Relaxed structures: GdTaO4

Biaxial strain was applied to GdTaO4 in the (001) plane. Positive strain is tensile. The atoms and the rest of the lattice relaxed, so that the only stress is the imposed one.

GdTaO4 (P2/c), +3% biaxial strain in the (001) plane, spin-polarized, relaxed in PBEsol (VASP):
{"group": "P2/c", "cell": {"a": 5.31, "b": 5.64, "c": 5.226, "beta": 96.99}, "sites": [["Gd", "2e", 0, 0.2319, 0.75], ["O", "4g", 0.2503, 0.0955, 0.1073], ["O", "4g", 0.2786, 0.4319, 0.5062], ["Ta", "2f", 0.5, 0.3125, 0.25]]}

GdTaO4 (P2/c), +3% biaxial strain in the (001) plane, other dimensions held, spin-polarized, relaxed in PBEsol (VASP):
{"group": "P2/c", "cell": {"a": 5.31, "b": 5.64, "c": 5.338, "beta": 97.2}, "sites": [["Gd", "2e", 0, 0.2297, 0.75], ["O", "4g", 0.2495, 0.0983, 0.1091], ["O", "4g", 0.2794, 0.4304, 0.5058], ["Ta", "2f", 0.5, 0.3154, 0.25]]}
